Relaxed structures from a DFT study of P on O's site in BaTiO3 (P4mm)

They can include metastable forms and reference structures, such as a clean host or a free molecule. Learned potentials proposed many of the starting structures, and made any amorphous part.

A periodic cell (Ba12O35PTi12, charge +3), relaxed in r2SCAN:
60
Lattice="-3.972 -7.944 -4.1134 3.972 -7.944 4.1134 -7.944 3.972 4.1134" pbc="T T T"
Ti -5.882 -5.928 -2.179
O -5.974 -7.918 -2.064
O -3.969 -5.933 -2.075
O -7.954 -5.938 -1.994
O -2.019 -3.972 -1.996
Ti -1.928 -5.887 -1.813
Ba -3.913 -11.892 -0.059
Ba -0.141 -11.81 0.041
Ba -0.037 -7.971 -0.001
Ba -3.982 -7.942 0.016
O -1.997 -5.962 0.031
O -9.902 -5.922 0.041
Ba -7.876 -4.022 0.05
Ba -3.987 -3.953 0.003
O -2.002 -1.957 0.047
O -1.988 -13.861 0.104
O -5.994 -1.954 0.116
O -2.094 -9.9 0.219
O -5.963 -6.044 0.207
Ti -6.325 -10.298 1.563
Ti -9.937 -5.918 1.9
Ti -1.939 -1.92 1.931
Ti -5.969 -5.896 2.038
O -2.008 -4 2.041
O -9.942 -3.93 2.017
Ti -5.919 -1.956 1.978
O 0.001 -1.961 2.018
Ti -1.892 -9.87 2.071
O -0.065 -9.923 2.12
O -2.018 -7.924 2.139
O 1.928 -7.926 2.07
O -7.981 -5.985 2.126
O -3.986 -5.977 2.118
Ti -1.977 -5.895 2.099
O -0.041 -5.945 2.065
O -6.002 -4.001 2.099
O 1.958 -3.953 2.059
O -7.997 -1.954 2.082
O -4.039 -1.992 2.074
O -5.924 0.03 2.132
O -2.052 -11.905 2.159
O -4.292 -9.859 2.396
O -5.978 -8.102 2.364
P -5.531 -9.346 3.342
O -1.956 -1.957 3.927
Ba -4.085 -4.033 3.968
Ba 0.053 -7.925 4.085
Ba -3.975 0.025 4.078
Ba -7.941 0.061 4.105
O -5.975 -5.966 4.223
O -1.89 -5.877 4.167
O -6.038 -1.98 4.152
Ba -3.689 -7.666 4.293
Ti -6.064 -1.974 5.989
Ti -1.842 -5.981 6.143
Ti -5.892 -5.924 6.109
O -2.057 -4.065 6.141
O -4.102 -2.05 6.053
O -4.014 -5.917 6.232
Ba -3.992 -3.943 8.2

A periodic cell (Ba12O35PTi12, charge +5), relaxed in HSE06:
60
Lattice="-3.972 -7.944 -4.1134 3.972 -7.944 4.1134 -7.944 3.972 4.1134" pbc="T T T"
Ti -6.136 -5.823 -2.316
O -4.046 -5.787 -2.309
Ba -0.227 -11.616 -0.215
Ba -7.961 -3.999 -0.152
Ba -4.054 -7.963 -0.106
Ba -3.992 -3.993 -0.08
O -5.965 -5.948 -0.011
O -1.99 -2.073 0.033
O -5.997 -9.894 0.069
O -2.044 -9.839 0.136
O -1.989 -6.054 0.147
O -5.959 -2.043 0.076
P -10.557 -1.45 1.364
O 1.729 -11.93 1.803
Ti -10.009 -6.06 1.773
Ti -6.055 -6.015 1.785
Ti -5.83 -2.14 1.85
Ti -2.001 -1.922 1.849
Ti -5.774 -9.904 1.87
Ti -1.937 -9.805 1.93
O -2.064 -11.958 2.004
O -6.07 -7.919 1.984
O -0.041 -5.998 2.04
O -7.94 -5.918 1.969
Ti 1.702 -5.933 2.012
O -9.936 -4.149 2.013
O -5.91 -3.982 2.04
O -3.947 -1.998 2.027
O 0.008 -2.04 1.989
O -1.974 -0.048 1.967
O -5.956 0.067 2.018
O -6.14 -11.715 2.1
O -4.013 -9.906 2.096
O -0.034 -9.906 2.069
O 2.039 -7.957 2.131
O -3.987 -6.007 2.05
Ti -2.166 -5.911 2.118
O -2.015 -4.055 2.057
O -2.014 -7.966 2.15
O -7.754 -2.007 2.168
Ti -9.292 -2.666 2.71
Ba -3.979 -0.012 3.939
O -6.394 -9.659 3.966
Ba -4 -7.941 4.045
Ba -3.962 -3.955 4.039
Ba -0.089 -3.908 4.023
Ba -0.043 -7.973 4.065
O 1.969 -5.917 4.054
Ba -7.961 -0.007 4.074
O -5.983 1.949 4.096
O -2.051 -5.947 4.152
O -5.918 -5.932 4.268
Ba -7.674 -4.173 4.269
O -5.826 -2.025 4.361
Ti -2.059 -6.086 6.022
Ti -5.896 -5.867 6.072
O -0.042 -5.916 6.093
O -5.959 -0.02 6.141
O -4.008 -6.035 6.201
Ba -4.015 -4.029 8.17

A periodic cell (Ba12O35PTi12, charge +4, net moment 1 μB), relaxed in HSE06:
60
Lattice="-3.972 -7.944 -4.1134 3.972 -7.944 4.1134 -7.944 3.972 4.1134" pbc="T T T"
O -3.794 -5.898 -2.26
Ti -6.12 -5.993 -2.246
O -3.939 -9.876 -2.092
O -5.906 -7.848 -2.071
O -1.899 -8.036 -1.964
Ti -1.528 -6.369 -1.506
Ba -0.329 -11.589 -0.283
Ba -7.921 -4.015 -0.081
Ba -4.03 -7.996 0.003
O -9.953 -5.915 0.015
Ba -3.968 -4.015 -0.021
O -1.993 -13.845 0.069
O -5.963 -9.906 0.055
O -5.894 -5.957 0.096
O -5.938 -2.01 0.134
O -1.949 -2.047 0.05
O -2.076 -9.851 0.226
Ba 0.128 -8.09 0.157
O -1.938 -6 0.188
Ti -6.05 -9.947 1.827
Ti -10.035 -5.981 1.79
Ti -6.004 -6.021 1.899
Ti -5.811 -2.119 1.929
Ti -1.974 -2.073 1.883
O -9.937 -0.269 1.92
Ti -2.107 -10.012 2.022
O -7.903 -5.913 1.994
O -3.957 -13.863 2.059
O -1.966 -11.886 2.111
O -5.979 -11.793 2.142
O 0.088 -9.983 2.113
O -7.916 -9.858 2.142
O -5.941 -7.91 2.115
O -3.878 -5.967 2.113
O 0.077 -5.96 2.104
O -5.865 -3.964 2.095
O -1.94 -3.888 2.083
O -3.931 -1.962 2.061
O -5.939 0.072 2.076
O -3.989 -9.895 2.199
O -1.936 -7.898 2.191
Ti -2.034 -6.074 2.171
O -7.801 -2.074 2.199
Ba -3.967 -0.008 4.007
Ba 0.009 -7.978 4.087
Ba -3.938 -7.932 4.059
Ba -3.979 -3.989 4.065
Ba -0.048 -3.969 4.073
Ba -7.902 -0.011 4.118
O -1.987 -5.93 4.179
O -5.949 -5.995 4.264
O -5.914 -1.999 4.253
P -6.622 -9.286 5.079
Ti -6.003 -1.945 6.044
Ti -2.078 -6.054 6.073
Ti -6.001 -5.851 6.075
O -6.003 0.066 6.106
O -3.949 -6.013 6.194
O -5.925 -4.008 6.201
Ba -4.055 -4.003 8.109

A periodic cell (Ba12O35PTi12, charge +3), relaxed in HSE06:
60
Lattice="-3.972 -7.944 -4.1134 3.972 -7.944 4.1134 -7.944 3.972 4.1134" pbc="T T T"
O -3.778 -5.893 -2.253
Ti -6.088 -5.987 -2.243
O -3.942 -9.889 -2.087
O -5.902 -7.852 -2.069
O -1.886 -8.069 -1.939
Ti -1.55 -6.361 -1.545
Ba -0.325 -11.61 -0.246
Ba -7.934 -4.009 -0.07
Ba -3.954 -4.028 -0.064
Ba -4.03 -7.988 -0.018
O -9.952 -5.923 0.029
O -1.995 -13.85 0.067
O -5.957 -9.907 0.058
Ba 0.113 -8.082 0.149
O -5.886 -5.948 0.079
O -5.939 -2.009 0.135
O -1.955 -2.044 0.056
O -2.094 -9.849 0.234
O -1.969 -5.974 0.223
Ti -6.06 -9.932 1.833
Ti -10.035 -5.987 1.807
Ti -6.003 -6.022 1.888
Ti -5.827 -2.118 1.929
Ti -1.985 -2.073 1.884
Ti -2.115 -9.995 2.026
O -7.889 -5.925 1.993
O -9.915 -0.229 1.953
O -3.94 -13.862 2.064
O -1.986 -11.878 2.108
O 0.076 -9.963 2.113
O -7.929 -9.864 2.108
O 2.015 -7.988 2.086
O -5.934 -7.905 2.072
Ti -2.043 -6.064 2.119
O -3.894 -5.971 2.133
O 0.072 -5.963 2.109
O -5.853 -3.966 2.092
O -1.943 -3.891 2.098
O -3.926 -1.959 2.068
O -5.933 0.07 2.083
O -5.976 -11.789 2.155
O -4 -9.889 2.209
O -1.945 -7.905 2.195
O -7.783 -2.088 2.212
Ba -3.964 -0.002 4.006
Ba 0.006 -7.969 4.083
Ba -3.947 -7.922 4.069
Ba -3.974 -3.996 4.074
Ba -0.056 -3.974 4.077
Ba -7.918 -0.014 4.095
O -1.981 -5.926 4.201
O -5.917 -2.005 4.247
O -5.957 -5.988 4.256
P -6.531 -9.32 5.051
Ti -6.007 -1.957 6.038
Ti -2.072 -6.043 6.065
Ti -6.01 -5.888 6.062
O -6.007 0.049 6.106
O -3.943 -6.001 6.198
Ba -4.051 -3.989 8.116

A periodic cell (Ba12O35PTi12, charge +2, net moment 1 μB), relaxed in HSE06:
60
Lattice="-3.972 -7.944 -4.1134 3.972 -7.944 4.1134 -7.944 3.972 4.1134" pbc="T T T"
O -3.413 -5.944 -2.733
Ti -6.175 -5.955 -2.218
O -2.006 -11.801 -2.022
O -3.956 -9.868 -2.02
O -5.899 -7.845 -2.018
O -7.952 -5.931 -2.032
O -1.89 -3.951 -1.861
O -1.869 -7.935 -1.815
Ti -1.674 -6.11 -1.645
Ba -0.194 -11.756 -0.118
O -5.97 -9.913 0.009
Ba -4.006 -7.974 0.016
Ba -7.878 -4.031 -0.007
Ba -3.986 -3.967 0.013
O -2.039 -13.866 0.086
O -5.887 -5.952 0.084
O -9.939 -5.865 0.117
O -2.042 -9.914 0.213
O -2.065 -5.942 0.176
O -5.982 -1.991 0.169
O -2.008 -1.988 0.159
Ti -6.092 -9.933 1.813
Ti -9.978 -5.958 1.913
Ti -5.97 -5.993 1.905
Ti 1.9 -10.106 1.985
Ti -2.097 -9.934 2.004
O -5.953 -7.956 2.024
Ti -5.889 -1.996 1.974
Ti -2.007 -2.016 1.978
O -1.928 -11.965 2.135
O 0.032 -9.968 2.145
O 1.967 -7.874 2.108
O -3.955 -5.976 2.137
Ti -1.994 -5.976 2.101
O -7.89 -5.938 2.06
O -0.054 -5.937 2.103
O -5.911 -3.969 2.112
O -1.992 -3.943 2.123
O -3.96 -1.953 2.112
O -5.944 0.036 2.106
O -3.99 -9.95 2.172
O -1.984 -7.953 2.154
O -7.826 -2.01 2.314
Ba 3.795 -8.08 4.014
Ba -0.029 -7.972 4.075
Ba -3.933 -7.892 4.101
Ba -4.038 -4.008 4.064
Ba -0.036 -3.948 4.062
Ba -4.014 0.028 4.063
O -1.997 -5.948 4.186
Ba -7.85 -4.093 4.207
Ba -7.887 0.033 4.169
O -5.968 -6.04 4.284
O -5.956 -1.968 4.268
P -6.193 -9.886 4.37
Ti -2.101 -5.935 6.042
O -2.01 -3.957 6.143
Ti -5.985 -2.058 6.064
O -3.995 -1.956 6.128
O -3.93 -5.95 6.2

A periodic cell (Ba12O35PTi12, charge +1), relaxed in HSE06:
60
Lattice="-3.972 -7.944 -4.1134 3.972 -7.944 4.1134 -7.944 3.972 4.1134" pbc="T T T"
O -3.434 -5.957 -2.734
Ti -6.164 -5.956 -2.206
O -1.99 -11.886 -2.012
O -3.948 -9.897 -2.007
O -5.898 -7.862 -2.003
O -7.947 -5.95 -2.028
O -1.879 -7.992 -1.792
O -1.9 -3.926 -1.786
Ti -1.713 -5.998 -1.718
Ba -0.141 -11.783 -0.094
O -5.966 -9.918 0.014
Ba -3.981 -7.978 -0.01
Ba -7.897 -4.024 0
Ba -3.976 -3.945 0.013
O -2.044 -13.883 0.102
O -9.931 -5.87 0.135
O -5.874 -5.932 0.053
O -2.04 -9.939 0.214
O -2.063 -5.963 0.161
O -5.977 -1.987 0.153
O -2.01 -1.974 0.18
Ti -6.047 -9.938 1.853
Ti -5.957 -6.009 1.877
Ti -9.946 -5.895 1.94
Ti 1.918 -10.035 1.993
Ti -2.057 -9.929 2
O -5.952 -7.905 1.951
Ti -5.903 -1.986 1.964
Ti -2.007 -1.999 1.995
O -1.939 -11.963 2.133
O 0 -9.958 2.145
O -1.997 -7.966 2.137
O 1.971 -7.925 2.115
O -3.961 -5.963 2.124
Ti -1.994 -5.961 2.074
O -0.043 -5.956 2.093
O -7.894 -5.949 2.057
O -5.922 -3.951 2.108
O -1.989 -3.965 2.118
O -3.954 -1.959 2.118
O -5.938 0.014 2.107
O -4.028 -9.952 2.175
O -7.843 -1.989 2.272
Ba 3.826 -8.059 4.03
Ba -0.022 -7.965 4.065
Ba -3.954 -7.89 4.1
Ba -4.037 -3.995 4.069
Ba -0.022 -3.949 4.05
Ba -4.015 0.02 4.075
O -1.989 -5.978 4.165
Ba -7.862 -4.057 4.179
Ba -7.873 0.057 4.177
P -6.153 -9.923 4.307
O -5.974 -6.041 4.303
O -5.958 -1.977 4.263
Ti -2.091 -5.918 6.019
O -2.001 -4.023 6.057
Ti -5.97 -2.003 6.061
O -3.986 -1.981 6.132
O -3.936 -5.964 6.197

A periodic cell (Ba12O35PTi12, net moment 1 μB), relaxed in HSE06:
60
Lattice="-3.972 -7.944 -4.1134 3.972 -7.944 4.1134 -7.944 3.972 4.1134" pbc="T T T"
Ti -6.013 -5.985 -2.168
O -1.945 -11.922 -2.007
O -3.902 -9.932 -2.023
O -5.924 -7.913 -2.013
O -7.883 -5.957 -2.029
O -3.897 -5.954 -1.915
O -1.953 -7.987 -1.827
Ti -2.06 -5.97 -1.784
O -1.965 -3.92 -1.824
Ba -0.1 -11.837 -0.037
Ba -4.01 -7.974 -0.011
Ba -7.875 -4.074 -0.037
Ba -4.03 -3.933 0.024
O -1.925 -13.894 0.139
O -1.968 -9.941 0.148
O -9.905 -5.887 0.14
O -5.934 -5.934 0.108
O -6.001 -1.978 0.134
O -1.984 -1.973 0.146
O -1.939 -5.959 0.166
Ti -6.062 -9.959 1.796
Ti -6.022 -6.023 1.92
Ti 1.899 -9.997 1.997
O -3.926 -9.93 2.034
Ti -2.086 -9.945 1.96
O -5.937 -7.907 1.954
Ti -2.038 -5.964 2.041
Ti -9.997 -5.905 1.968
Ti -6.071 -1.989 1.958
Ti -2.084 -2.008 1.991
O -1.948 -11.901 2.119
O 0.051 -9.921 2.131
O -1.96 -7.932 2.123
O 2.016 -7.917 2.115
O -7.874 -5.953 2.102
O -3.909 -5.95 2.113
O 0.05 -5.954 2.125
O -1.966 -3.982 2.108
O -5.941 -3.943 2.114
O -3.931 -1.978 2.098
O -5.933 0.009 2.1
O -7.915 -1.972 2.176
Ba 0.007 -3.978 4.048
Ba -4.035 0.017 4.047
Ba -0.017 -7.96 4.086
Ba 3.863 -8.033 4.077
Ba -3.917 -7.851 4.091
Ba -7.924 -4.011 4.129
Ba -4.053 -3.992 4.059
O -1.959 -1.983 4.06
Ba -7.925 0.041 4.123
P -5.949 -9.939 4.155
O -1.953 -5.975 4.178
O -5.967 -1.979 4.236
O -5.952 -6.02 4.279
Ti -2.041 -5.919 6.023
O -1.953 -4.008 6.038
Ti -6.024 -1.993 6.046
O -3.913 -1.994 6.106
O -3.888 -5.953 6.206

A periodic cell (Ba12O35PTi12, charge -1), relaxed in HSE06:
60
Lattice="-3.972 -7.944 -4.1134 3.972 -7.944 4.1134 -7.944 3.972 4.1134" pbc="T T T"
Ti -5.934 -5.98 -2.155
O -1.96 -11.931 -2.013
O -3.906 -9.933 -2.022
O -5.948 -7.922 -2.011
O -7.926 -5.951 -2.015
Ti -2.032 -5.97 -1.906
O -1.967 -7.986 -1.849
O -4.006 -5.951 -1.848
O -1.97 -3.923 -1.842
Ba -0.092 -11.85 -0.041
Ba -4.002 -7.963 -0.016
Ba -7.878 -4.053 -0.037
Ba -4.015 -3.94 0.016
O -1.928 -13.896 0.145
O -1.95 -9.93 0.121
O -9.907 -5.897 0.144
O -5.955 -5.944 0.128
O -1.965 -5.958 0.177
O -6.005 -1.98 0.15
O -1.99 -1.978 0.153
Ti -6.075 -9.953 1.821
Ti -2.077 -9.939 1.944
Ti -6.007 -6.013 1.937
Ti 1.924 -10 1.997
O -3.895 -9.928 1.974
O -5.947 -7.918 1.971
Ti -2.015 -5.964 1.993
Ti -9.987 -5.902 1.978
Ti -6.064 -1.988 1.986
Ti -2.084 -2.009 2.006
O -1.959 -11.896 2.116
O 0.059 -9.919 2.132
O -1.95 -7.936 2.127
O 2.007 -7.909 2.109
O -7.885 -5.955 2.112
O -3.93 -5.959 2.12
O 0.031 -5.955 2.117
O -5.938 -3.958 2.124
O -1.969 -3.979 2.117
O -3.938 -1.984 2.109
O -5.935 0.004 2.112
O -7.894 -1.98 2.249
P -5.953 -9.94 4.143
Ba -0.003 -7.957 4.094
Ba 3.877 -8.022 4.072
Ba -3.905 -7.867 4.093
Ba -7.93 -4.008 4.119
Ba -4.03 -4.003 4.063
Ba 0.014 -3.979 4.06
O -1.955 -1.98 4.058
Ba -7.935 0.041 4.116
Ba -4.021 0.026 4.051
O -1.944 -5.969 4.202
O -5.97 -1.981 4.219
O -5.948 -6.014 4.275
Ti -1.993 -5.924 6.032
Ti -6.001 -1.991 6.028
O -3.96 -1.988 6.04
O -1.97 -3.99 6.054
O -3.905 -5.954 6.217

A periodic cell (Ba12O35PTi12, charge +5), relaxed in DD-RSH-CAM:
60
Lattice="-3.972 -7.944 -4.1134 3.972 -7.944 4.1134 -7.944 3.972 4.1134" pbc="T T T"
Ti -6.143 -5.827 -2.324
O -4.049 -5.773 -2.332
Ba -0.229 -11.604 -0.218
Ba -7.961 -4.004 -0.161
Ba -4.053 -7.968 -0.115
Ba -3.99 -3.999 -0.084
O -5.962 -5.953 -0.015
O -1.99 -2.077 0.032
O -5.987 -9.886 0.078
O -1.976 -6.068 0.146
O -5.961 -2.049 0.077
O -2.043 -9.838 0.158
P -10.566 -1.438 1.358
O 1.72 -11.931 1.798
Ti -10.007 -6.061 1.76
Ti -6.046 -6.012 1.77
Ti -5.83 -2.147 1.838
Ti -2.001 -1.933 1.839
Ti -5.757 -9.89 1.87
Ti -1.942 -9.805 1.938
O -2.071 -11.968 2.002
O -6.053 -7.913 1.982
O -3.983 -6.006 2.041
O -0.052 -5.994 2.049
O -7.932 -5.933 1.954
Ti 1.688 -5.929 2.03
O -9.914 -4.164 2.034
O -5.904 -3.989 2.027
O -3.949 -2.002 2.02
O 0.009 -2.034 1.975
O -1.977 -0.055 1.956
O -5.961 0.066 2.013
O -6.135 -11.688 2.105
O -4.003 -9.898 2.101
O -0.038 -9.905 2.075
O 2.023 -7.959 2.146
Ti -2.161 -5.921 2.108
O -2.016 -4.055 2.052
O -2.015 -7.962 2.157
O -7.74 -2.034 2.189
Ti -9.294 -2.665 2.705
Ba -3.976 -0.019 3.933
O -6.391 -9.642 3.974
Ba -4.006 -7.928 4.042
Ba -3.96 -3.953 4.038
Ba -0.097 -3.901 4.024
Ba -0.048 -7.976 4.069
O 1.957 -5.914 4.054
Ba -7.957 -0.011 4.072
O -5.984 1.948 4.093
O -2.06 -5.945 4.155
O -5.919 -5.922 4.293
Ba -7.67 -4.176 4.271
O -5.821 -2.028 4.398
Ti -2.064 -6.095 6.016
Ti -5.902 -5.86 6.084
O -0.045 -5.92 6.087
O -5.977 -0.012 6.147
O -4.006 -6.028 6.205
Ba -4.012 -4.028 8.166

A periodic cell (Ba12O35PTi12, charge +4, net moment 1 μB), relaxed in DD-RSH-CAM:
60
Lattice="-3.972 -7.944 -4.1134 3.972 -7.944 4.1134 -7.944 3.972 4.1134" pbc="T T T"
Ti -6.126 -5.986 -2.253
O -3.837 -5.873 -2.217
O -3.934 -9.879 -2.104
O -5.912 -7.833 -2.078
Ti -1.495 -6.399 -1.497
Ba -0.326 -11.586 -0.303
Ba -7.925 -4.021 -0.094
O -5.961 -9.903 0.035
Ba -4.026 -8.002 -0.006
O -9.953 -5.917 0.008
Ba -3.967 -4.012 -0.019
O -1.991 -13.836 0.068
O -5.899 -5.956 0.093
O -5.941 -2.018 0.141
O -1.946 -2.034 0.053
O -2.067 -9.852 0.246
Ba 0.14 -8.11 0.167
O -1.916 -6.031 0.194
Ti -6.052 -9.942 1.803
Ti -10.035 -5.981 1.776
Ti -6 -6.02 1.879
Ti -5.814 -2.126 1.926
Ti -1.974 -2.073 1.882
O -3.965 -13.861 2.046
Ti -2.108 -10.012 2.027
O -7.895 -5.916 1.987
O -9.945 -0.271 1.983
O -1.985 -11.884 2.11
O -5.981 -11.778 2.126
O 0.097 -9.969 2.122
O -7.913 -9.853 2.125
O -5.94 -7.906 2.096
O -3.873 -5.974 2.104
O 0.08 -5.962 2.105
O -9.84 -4.074 2.147
O -5.858 -3.97 2.093
O -1.938 -3.881 2.07
O -3.931 -1.967 2.053
O -5.94 0.076 2.069
O -3.994 -9.892 2.19
O -1.94 -7.903 2.203
Ti -2.031 -6.085 2.166
O -7.786 -2.084 2.197
Ba -3.965 -0.009 3.995
Ba 0.007 -7.978 4.09
Ba -3.957 -7.927 4.061
Ba -3.974 -3.999 4.064
Ba -0.049 -3.969 4.063
Ba -7.906 -0.007 4.113
O -1.992 -5.935 4.172
O -5.949 -6.001 4.297
O -5.916 -2.003 4.259
P -6.653 -9.266 5.169
Ti -6.006 -1.95 6.04
Ti -2.075 -6.058 6.064
Ti -5.99 -5.847 6.1
O -6.005 0.07 6.092
O -3.943 -6.004 6.199
O -5.926 -4.002 6.201
Ba -4.052 -3.989 8.106

A periodic cell (Ba12O35PTi12, charge +3), relaxed in DD-RSH-CAM:
60
Lattice="-3.972 -7.944 -4.1134 3.972 -7.944 4.1134 -7.944 3.972 4.1134" pbc="T T T"
Ti -6.092 -5.978 -2.247
O -3.807 -5.87 -2.213
O -3.936 -9.89 -2.101
O -5.906 -7.839 -2.077
O -1.883 -8.083 -1.948
Ti -1.524 -6.391 -1.532
Ba -0.321 -11.601 -0.267
Ba -7.939 -4.013 -0.087
Ba -3.954 -4.03 -0.056
O -5.956 -9.905 0.043
Ba -4.03 -7.992 -0.027
O -9.952 -5.924 0.017
O -1.99 -13.841 0.07
O -5.892 -5.947 0.077
O -5.943 -2.018 0.139
O -1.952 -2.033 0.061
Ba 0.127 -8.101 0.167
O -1.948 -6.007 0.228
O -2.088 -9.847 0.257
Ti -6.059 -9.927 1.813
Ti -10.036 -5.989 1.785
Ti -6.001 -6.021 1.869
Ti -5.83 -2.131 1.922
Ti -1.984 -2.073 1.884
Ti -2.115 -9.997 2.034
O -7.881 -5.928 1.979
O -9.922 -0.215 2.01
O -3.943 -13.86 2.052
O -1.999 -11.875 2.109
O -5.978 -11.772 2.138
O 0.082 -9.957 2.126
O -7.925 -9.859 2.096
O 2.018 -7.983 2.094
O -5.933 -7.903 2.057
Ti -2.039 -6.077 2.12
O -3.888 -5.976 2.122
O 0.078 -5.965 2.111
O -5.85 -3.974 2.085
O -1.945 -3.882 2.084
O -3.93 -1.965 2.058
O -5.936 0.074 2.073
O -4.004 -9.887 2.201
O -1.951 -7.906 2.209
O -7.772 -2.099 2.21
Ba -3.964 -0.006 3.994
Ba 0.003 -7.968 4.084
Ba -3.967 -7.922 4.065
Ba -3.977 -4.003 4.071
Ba -0.057 -3.975 4.065
Ba -7.918 -0.016 4.096
O -1.989 -5.927 4.196
O -5.955 -5.995 4.287
O -5.919 -2.01 4.254
P -6.557 -9.29 5.132
Ti -6.004 -1.959 6.036
Ti -2.075 -6.051 6.058
Ti -6.006 -5.881 6.084
O -6.006 0.052 6.094
O -3.939 -5.995 6.201
Ba -4.046 -3.973 8.114

A periodic cell (Ba12O35PTi12, charge +2, net moment 1 μB), relaxed in DD-RSH-CAM:
60
Lattice="-3.972 -7.944 -4.1134 3.972 -7.944 4.1134 -7.944 3.972 4.1134" pbc="T T T"
O -3.365 -5.948 -2.741
Ti -6.203 -5.953 -2.219
O -2.009 -11.787 -2.021
O -3.957 -9.863 -2.018
O -5.913 -7.828 -2.018
O -1.855 -7.931 -1.8
O -1.878 -3.955 -1.843
Ti -1.655 -6.113 -1.639
Ba -0.197 -11.759 -0.114
Ba -4.001 -7.981 0.016
Ba -7.883 -4.032 -0.009
Ba -3.984 -3.961 0.015
O -2.046 -13.861 0.098
O -5.898 -5.951 0.085
O -9.943 -5.859 0.136
O -2.034 -9.917 0.232
O -2.043 -5.949 0.17
O -5.985 -1.993 0.182
O -2.003 -1.985 0.17
Ti -6.105 -9.938 1.799
Ti -5.973 -5.998 1.895
Ti -9.978 -5.949 1.922
Ti 1.906 -10.12 1.994
Ti -2.099 -9.931 2.013
O -5.958 -7.954 2.004
Ti -5.894 -1.996 1.979
Ti -2.012 -2.025 1.984
O -4.002 -13.871 2.072
O -1.942 -11.973 2.137
O 0.037 -9.973 2.149
O 1.967 -7.86 2.112
O -3.954 -5.978 2.126
Ti -1.996 -5.978 2.088
O -7.881 -5.94 2.063
O -0.06 -5.933 2.104
O -5.91 -3.972 2.105
O -1.992 -3.942 2.119
O -3.961 -1.955 2.109
O -5.948 0.038 2.095
O -3.989 -9.949 2.155
O -1.981 -7.955 2.157
O -7.813 -2.016 2.327
Ba 3.788 -8.078 4.02
Ba -0.026 -7.982 4.065
Ba -3.937 -7.891 4.089
Ba -4.052 -4.011 4.06
Ba -0.036 -3.939 4.052
O -2.005 -1.964 4.112
Ba -4.028 0.027 4.061
O -2.008 -5.951 4.175
Ba -7.832 -4.105 4.218
Ba -7.875 0.042 4.173
O -5.97 -6.049 4.305
O -5.958 -1.965 4.281
P -6.167 -9.891 4.362
Ti -2.099 -5.932 6.024
O -2.023 -3.956 6.118
Ti -5.99 -2.058 6.067
O -3.997 -1.953 6.122
O -3.928 -5.95 6.202

A periodic cell (Ba12O35PTi12, charge +1), relaxed in DD-RSH-CAM:
60
Lattice="-3.972 -7.944 -4.1134 3.972 -7.944 4.1134 -7.944 3.972 4.1134" pbc="T T T"
O -3.395 -5.96 -2.737
Ti -6.193 -5.955 -2.204
O -1.992 -11.88 -2.009
O -3.948 -9.893 -2.003
O -5.912 -7.851 -2.004
O -7.966 -5.947 -2.037
O -1.864 -7.991 -1.777
O -1.888 -3.925 -1.773
Ti -1.695 -6.009 -1.713
Ba -0.139 -11.794 -0.089
O -5.971 -9.917 0.012
Ba -3.981 -7.982 -0.01
O -5.883 -5.933 0.049
Ba -7.9 -4.028 -0.005
Ba -3.977 -3.946 0.012
O -2.052 -13.88 0.115
O -2.032 -9.942 0.23
O -2.048 -5.963 0.157
O -9.933 -5.869 0.162
O -5.981 -1.988 0.161
O -2.007 -1.97 0.198
Ti -6.059 -9.944 1.845
O -5.952 -7.901 1.935
Ti -5.96 -6.013 1.86
Ti -9.947 -5.894 1.949
Ti 1.921 -10.047 2.004
Ti -2.064 -9.929 2.005
Ti -5.908 -1.984 1.961
Ti -2.014 -2.002 2.005
O -1.952 -11.968 2.131
O -1.995 -7.966 2.134
O 1.97 -7.914 2.119
O -7.884 -5.952 2.06
O -3.96 -5.963 2.111
Ti -1.996 -5.962 2.06
O -0.048 -5.954 2.092
O -5.921 -3.951 2.1
O -1.99 -3.963 2.114
O -3.959 -1.961 2.112
O -5.941 0.015 2.099
O 0.005 -9.961 2.15
O -4.027 -9.95 2.156
O -7.834 -1.992 2.287
Ba 3.828 -8.049 4.038
Ba -0.025 -3.945 4.041
Ba -0.026 -7.966 4.059
Ba -3.952 -7.883 4.086
Ba -4.044 -3.997 4.06
Ba -4.023 0.018 4.071
O -1.997 -5.975 4.157
Ba -7.851 -4.065 4.183
Ba -7.865 0.062 4.177
P -6.128 -9.923 4.311
O -5.974 -6.042 4.328
O -5.958 -1.977 4.279
Ti -2.092 -5.916 5.995
O -2.009 -4.022 6.039
Ti -5.971 -2.006 6.065
O -3.987 -1.979 6.125
O -3.93 -5.959 6.198

A periodic cell (Ba12O35PTi12, net moment 1 μB), relaxed in DD-RSH-CAM:
60
Lattice="-3.972 -7.944 -4.1134 3.972 -7.944 4.1134 -7.944 3.972 4.1134" pbc="T T T"
Ti -6.007 -5.984 -2.164
O -1.944 -11.927 -2.008
O -3.898 -9.929 -2.018
O -5.931 -7.911 -2.014
O -7.883 -5.954 -2.032
O -3.894 -5.956 -1.902
O -1.952 -7.984 -1.817
Ti -2.058 -5.967 -1.768
O -1.962 -3.92 -1.815
Ba -0.106 -11.835 -0.033
Ba -4.011 -7.976 -0.013
Ba -7.876 -4.069 -0.04
Ba -4.031 -3.932 0.024
O -5.941 -5.935 0.11
O -6.004 -1.976 0.147
O -1.922 -13.896 0.156
O -1.966 -9.937 0.156
O -1.938 -5.959 0.171
O -9.903 -5.883 0.156
O -1.983 -1.974 0.154
Ti -6.062 -9.965 1.773
O -5.945 -7.902 1.943
Ti -6.023 -6.023 1.911
Ti 1.898 -10 1.999
O -3.924 -9.929 2.022
Ti -2.085 -9.946 1.961
Ti -2.036 -5.963 2.038
Ti -9.995 -5.9 1.97
Ti -6.072 -1.988 1.961
Ti -2.082 -2.009 1.991
O -1.955 -11.898 2.121
O 0.053 -9.923 2.134
O -1.967 -7.932 2.124
O 2.018 -7.914 2.113
O -7.872 -5.953 2.104
O -3.912 -5.957 2.113
O 0.048 -5.954 2.121
O -1.97 -3.985 2.107
O -5.945 -3.939 2.113
O -3.927 -1.977 2.097
O -5.935 0.012 2.094
O -7.911 -1.972 2.193
Ba 0.016 -3.978 4.043
O -1.965 -1.983 4.045
Ba -4.043 0.024 4.041
P -5.941 -9.936 4.148
Ba -0.012 -7.961 4.079
Ba 3.861 -8.037 4.077
Ba -3.924 -7.865 4.089
Ba -7.918 -4.017 4.136
Ba -4.059 -3.995 4.051
Ba -7.919 0.051 4.129
O -1.959 -5.978 4.171
O -5.967 -1.979 4.245
O -5.949 -6.025 4.296
Ti -2.034 -5.92 6.008
O -1.957 -4.009 6.02
Ti -6.024 -1.992 6.046
O -3.913 -1.994 6.088
O -3.88 -5.954 6.2
